Relaxed structures: InAlAsSb

In InAlAsSb, every As atom was replaced by N or P. Each began in the structure of InAlAsSb, and the atoms and the lattice relaxed within its symmetry.

InAlAsSb (Pmm2), relaxed in HSE06 (our DFT code):
{"group": "Pmm2", "cell": {"a": 4.317, "b": 4.337, "c": 12.213}, "sites": [["Al", "1b", 0, 0.5, 0.883], ["Al", "1c", 0.5, 0, 0.0986], ["As", "1a", 0, 0, 0.9898], ["As", "1d", 0.5, 0.5, 0.7773], ["In", "1b", 0, 0.5, 0.3671], ["In", "1c", 0.5, 0, 0.6517], ["Sb", "1a", 0, 0, 0.5088], ["Sb", "1d", 0.5, 0.5, 0.2236]]}

InAlAsSb (Pmm2), relaxed in AM05 (VASP):
{"group": "Pmm2", "cell": {"a": 4.321, "b": 4.34, "c": 12.182}, "sites": [["Al", "1b", 0, 0.5, 0.8829], ["Al", "1c", 0.5, 0, 0.0983], ["As", "1a", 0, 0, 0.9896], ["As", "1d", 0.5, 0.5, 0.7773], ["In", "1b", 0, 0.5, 0.3673], ["In", "1c", 0.5, 0, 0.6518], ["Sb", "1a", 0, 0, 0.5089], ["Sb", "1d", 0.5, 0.5, 0.224]]}

InAlAsSb (Pmm2), relaxed in r2SCAN+D4 (our DFT code):
{"group": "Pmm2", "cell": {"a": 4.303, "b": 4.324, "c": 12.175}, "sites": [["Al", "1b", 0, 0.5, 0.8831], ["Al", "1c", 0.5, 0, 0.0979], ["As", "1a", 0, 0, 0.9894], ["As", "1d", 0.5, 0.5, 0.7782], ["In", "1b", 0, 0.5, 0.367], ["In", "1c", 0.5, 0, 0.6524], ["Sb", "1a", 0, 0, 0.509], ["Sb", "1d", 0.5, 0.5, 0.223]]}

InAlAsSb (Pmm2), relaxed in SCAN+rVV10 (VASP):
{"group": "Pmm2", "cell": {"a": 4.293, "b": 4.317, "c": 12.155}, "sites": [["Al", "1b", 0, 0.5, 0.8825], ["Al", "1c", 0.5, 0, 0.0984], ["As", "1a", 0, 0, 0.9893], ["As", "1d", 0.5, 0.5, 0.7772], ["In", "1b", 0, 0.5, 0.3678], ["In", "1c", 0.5, 0, 0.6516], ["Sb", "1a", 0, 0, 0.5089], ["Sb", "1d", 0.5, 0.5, 0.2244]]}

InAlAsSb (Pmm2), relaxed in B3LYP (our DFT code):
{"group": "Pmm2", "cell": {"a": 4.366, "b": 4.387, "c": 12.437}, "sites": [["Al", "1b", 0, 0.5, 0.8831], ["Al", "1c", 0.5, 0, 0.0994], ["As", "1a", 0, 0, 0.9904], ["As", "1d", 0.5, 0.5, 0.7773], ["In", "1b", 0, 0.5, 0.3669], ["In", "1c", 0.5, 0, 0.651], ["Sb", "1a", 0, 0, 0.5084], ["Sb", "1d", 0.5, 0.5, 0.2235]]}

InAlAsSb (Pmm2), relaxed in vdW-DF-C09 (SIESTA):
{"group": "Pmm2", "cell": {"a": 4.335, "b": 4.355, "c": 12.209}, "sites": [["Al", "1b", 0, 0.5, 0.8829], ["Al", "1c", 0.5, 0, 0.0984], ["As", "1a", 0, 0, 0.9895], ["As", "1d", 0.5, 0.5, 0.7778], ["In", "1b", 0, 0.5, 0.3671], ["In", "1c", 0.5, 0, 0.6518], ["Sb", "1a", 0, 0, 0.5089], ["Sb", "1d", 0.5, 0.5, 0.2235]]}

InAlPSb (Pmm2), relaxed in HSE06 (our DFT code):
{"group": "Pmm2", "cell": {"a": 4.234, "b": 4.265, "c": 11.985}, "sites": [["Al", "1b", 0, 0.5, 0.8834], ["Al", "1c", 0.5, 0, 0.0892], ["In", "1b", 0, 0.5, 0.3669], ["In", "1c", 0.5, 0, 0.6613], ["P", "1a", 0, 0, 0.9848], ["P", "1d", 0.5, 0.5, 0.7828], ["Sb", "1a", 0, 0, 0.5131], ["Sb", "1d", 0.5, 0.5, 0.2185]]}

InAlPSb (Pmm2), relaxed in AM05 (VASP):
{"group": "Pmm2", "cell": {"a": 4.237, "b": 4.267, "c": 11.937}, "sites": [["Al", "1b", 0, 0.5, 0.8833], ["Al", "1c", 0.5, 0, 0.0882], ["In", "1b", 0, 0.5, 0.3671], ["In", "1c", 0.5, 0, 0.6619], ["P", "1a", 0, 0, 0.9842], ["P", "1d", 0.5, 0.5, 0.7832], ["Sb", "1a", 0, 0, 0.5135], ["Sb", "1d", 0.5, 0.5, 0.2186]]}

InAlPSb (Pmm2), relaxed in SCAN+rVV10 (VASP):
{"group": "Pmm2", "cell": {"a": 4.219, "b": 4.247, "c": 11.926}, "sites": [["Al", "1b", 0, 0.5, 0.8831], ["Al", "1c", 0.5, 0, 0.0892], ["In", "1b", 0, 0.5, 0.3672], ["In", "1c", 0.5, 0, 0.6603], ["P", "1a", 0, 0, 0.985], ["P", "1d", 0.5, 0.5, 0.7828], ["Sb", "1a", 0, 0, 0.5128], ["Sb", "1d", 0.5, 0.5, 0.2195]]}

InAlPSb (Pmm2), relaxed in B3LYP (our DFT code):
{"group": "Pmm2", "cell": {"a": 4.275, "b": 4.309, "c": 12.215}, "sites": [["Al", "1b", 0, 0.5, 0.8835], ["Al", "1c", 0.5, 0, 0.0903], ["In", "1b", 0, 0.5, 0.3666], ["In", "1c", 0.5, 0, 0.6603], ["P", "1a", 0, 0, 0.9855], ["P", "1d", 0.5, 0.5, 0.7827], ["Sb", "1a", 0, 0, 0.5126], ["Sb", "1d", 0.5, 0.5, 0.2185]]}

InAlPSb (Pmm2), relaxed in vdW-DF-C09 (SIESTA):
{"group": "Pmm2", "cell": {"a": 4.259, "b": 4.288, "c": 11.963}, "sites": [["Al", "1b", 0, 0.5, 0.8834], ["Al", "1c", 0.5, 0, 0.0887], ["In", "1b", 0, 0.5, 0.3668], ["In", "1c", 0.5, 0, 0.6616], ["P", "1a", 0, 0, 0.9843], ["P", "1d", 0.5, 0.5, 0.7837], ["Sb", "1a", 0, 0, 0.5134], ["Sb", "1d", 0.5, 0.5, 0.2182]]}

InAlPSb (Pmm2), held on the lattice of InAlAsSb, relaxed in HSE06 (our DFT code):
{"group": "Pmm2", "cell": {"a": 4.317, "b": 4.337, "c": 12.213}, "sites": [["Al", "1b", 0, 0.5, 0.8831], ["Al", "1c", 0.5, 0, 0.0901], ["In", "1b", 0, 0.5, 0.367], ["In", "1c", 0.5, 0, 0.6603], ["P", "1a", 0, 0, 0.9853], ["P", "1d", 0.5, 0.5, 0.7821], ["Sb", "1a", 0, 0, 0.513], ["Sb", "1d", 0.5, 0.5, 0.2193]]}

InAlPSb (Pmm2), held on the lattice of InAlAsSb, relaxed in PBEsol (our DFT code):
{"group": "Pmm2", "cell": {"a": 4.311, "b": 4.33, "c": 12.136}, "sites": [["Al", "1b", 0, 0.5, 0.8831], ["Al", "1c", 0.5, 0, 0.0891], ["In", "1b", 0, 0.5, 0.367], ["In", "1c", 0.5, 0, 0.661], ["P", "1a", 0, 0, 0.9846], ["P", "1d", 0.5, 0.5, 0.7827], ["Sb", "1a", 0, 0, 0.5134], ["Sb", "1d", 0.5, 0.5, 0.219]]}

InAlPSb (Pmm2), held on the lattice of InAlAsSb, relaxed in r2SCAN (our DFT code):
{"group": "Pmm2", "cell": {"a": 4.319, "b": 4.339, "c": 12.22}, "sites": [["Al", "1b", 0, 0.5, 0.8831], ["Al", "1c", 0.5, 0, 0.0898], ["In", "1b", 0, 0.5, 0.3669], ["In", "1c", 0.5, 0, 0.6605], ["P", "1a", 0, 0, 0.985], ["P", "1d", 0.5, 0.5, 0.7826], ["Sb", "1a", 0, 0, 0.5131], ["Sb", "1d", 0.5, 0.5, 0.219]]}
